Computed properties of Y2Mn2O3S3 (P-4m2)

This crystal was modelled from Y2Ni2O3S3 (P-4m2; itself made from LaAlO3 by substitution) by replacing Ni by Mn.

The geometry is from PBEsol (Quantum ESPRESSO, 45 Ry cutoff) under symmetry constraints. Values from the machine-learned potential CHGNet 0.3.0 follow a separate relaxation.

Computing times, on virtual CPUs of a shared server
Method | k-points | One run
PBEsol (Quantum ESPRESSO) | 9×9×3 | 2 min on 8 CPUs
CHGNet 0.3.0 | n/a | under 1 s on 1 CPU
One run is the wall time to compute the 10-atom cell from scratch, at fixed geometry with those k-points, plus any analysis of its bands, orbitals and charges, which differs between methods.

A machine-learned potential finds that this structure, once disturbed, distorts and gains at least 136 meV per atom. The formation energy's elemental references include antiferromagnetic fcc Mn and the S8 molecule. The density of states is a broadened average over interpolated bands, and can be 20% or more from the value at the Fermi level itself. The spins were started parallel, and another order may lie lower.

{"space_group": "P-4m2 (No. 115)", "abc_angstrom": [3.702, 3.702, 11.405], "angles": [90, 90, 90], "sites": [["O", "2g", 0.5, 0, 0.1368], ["O", "1a", 0, 0, 0], ["S", "2g", 0, 0.5, 0.2889], ["S", "1d", 0, 0, 0.5], ["Mn", "2e", 0, 0, 0.1733], ["Y", "1b", 0.5, 0.5, 0], ["Y", "1c", 0.5, 0.5, 0.5]]}

Method | Formation energy (eV/atom) | Spin moment per atom (μB) | Volume per atom (Å³) | Density of states at E_F (states/eV per atom)
PBEsol | −1.758 | 0.74 | 15.63 | 0.43
CHGNet 0.3.0 | n/a | n/a | 17.29 | n/a

It has no band gap in PBEsol.

At 0 K, CHGNet 0.3.0 finds it unstable, with imaginary vibration at the zone centre (down to 179i cm⁻¹).